Computed properties of Nb3AlC2N2 (Cm)

Nb3AlC2N2 was derived from Nb3VC2N2 (Cm; itself made from NbN by substitution) by replacing V by Al.

How was it computed?
Quantum ESPRESSO relaxed the cell in PBEsol, with GBRV 1.5 ultrasoft PBEsol pseudopotentials, cutoffs of 40 Ry for the orbitals and 320 Ry for the density, and Gaussian smearing of 0.1 eV. A copy was also relaxed with the machine-learned potential PET-OMat-S.

Computing times, on virtual CPUs of a shared server
Method | k-points | One run
PBEsol (Quantum ESPRESSO) | 14×14×5 | 2.5 min on 8 CPUs
LAK (VASP) | 14×14×5 | not given
PET-OMat-S | n/a | under 1 s on 1 CPU
One run is the wall time to compute the 8-atom cell from scratch, at fixed geometry with those k-points, plus any analysis of its bands, orbitals and charges, which differs between methods.

The density of states is a broadened average over interpolated bands, and can be 20% or more from the value at the Fermi level itself. The formation energy's elemental references include diamond-cubic C.

What does the calculation predict?
Property | Method and value
Formation energy (eV/atom) | PBEsol gives −0.582, PET-OMat-S gives −0.457
Volume per atom (Å³) | PBEsol gives 10.67, PET-OMat-S gives 11.04
Bulk modulus (GPa) | PET-OMat-S gives 245
Density of states at E_F (states/eV per atom) | PBEsol gives 0.39

It has no band gap in PBEsol, and the states at the Fermi level are mainly Nb d.

What is known of its stability?
At 0 K, PET-OMat-S finds no imaginary vibration in a supercell of 32 atoms.

Where are the atoms?
The crystal is monoclinic (Cm). Its primitive cell in POSCAR format:
Nb3AlC2N2
1.0
0.3338 -1.4882 3.8377
0.3338 1.4882 3.8377
-7.4657 0 0.0507
C N Al Nb
2 2 1 3
Direct
0.8392 0.8392 0.8243
0.5837 0.5837 0.091
0.0793 0.0793 0.5763
0.3281 0.3281 0.3449
0.7922 0.7922 0.5397
0.2921 0.2921 0.0423
0.5491 0.5491 0.7876
0.0363 0.0363 0.294